Relaxed structures: Gd2B3C2

Films of Gd2B3C2 with (010) faces were cut to different thicknesses. Each has the bulk's composition, and bare surfaces. The in-plane lattice was held at the bulk's, and all atoms relaxed.

The (010) surface of Gd2B3C2 (Cmmm), 6.8 Å film, spin-polarized, relaxed in PBEsol:
7
Lattice="3.665 0 0 0 3.3834 0 0 0 18.9468" pbc="T T F"
B 1.832 0 6.591
Gd 0 1.692 7.331
C 1.832 0 8.027
B 1.832 0 9.473
C 1.832 0 10.92
Gd 0 1.692 11.616
B 1.832 0 12.356

The (010) surface of Gd2B3C2 (Cmmm), 13.6 Å film, spin-polarized, relaxed in PBEsol:
14
Lattice="3.665 0 0 0 3.3834 0 0 0 25.7694" pbc="T T F"
B 1.832 0 6.622
Gd 0 1.692 7.245
C 1.832 0 8.058
B 1.832 0 9.52
C 1.832 0 10.939
Gd 0 1.692 11.259
B 1.832 0 12.468
B 1.832 1.692 13.302
Gd 0 0 14.511
C 1.832 1.692 14.83
B 1.832 1.692 16.249
C 1.832 1.692 17.712
Gd 0 0 18.525
B 1.832 1.692 19.147

The (010) surface of Gd2B3C2 (Cmmm), 20.5 Å film, spin-polarized, relaxed in PBEsol:
21
Lattice="3.665 0 0 0 3.3834 0 0 0 32.592" pbc="T T F"
B 1.832 0 6.623
Gd 0 1.692 7.252
C 1.832 0 8.058
B 1.832 0 9.522
C 1.832 0 10.94
Gd 0 1.692 11.255
B 1.832 0 12.466
B 1.832 1.692 13.32
Gd 0 0 14.458
C 1.832 1.692 14.856
B 1.832 1.692 16.296
C 1.832 1.692 17.736
Gd 0 0 18.133
B 1.832 1.692 19.272
B 1.832 0 20.126
Gd 0 1.692 21.337
C 1.832 0 21.652
B 1.832 0 23.07
C 1.832 0 24.533
Gd 0 1.692 25.34
B 1.832 0 25.969
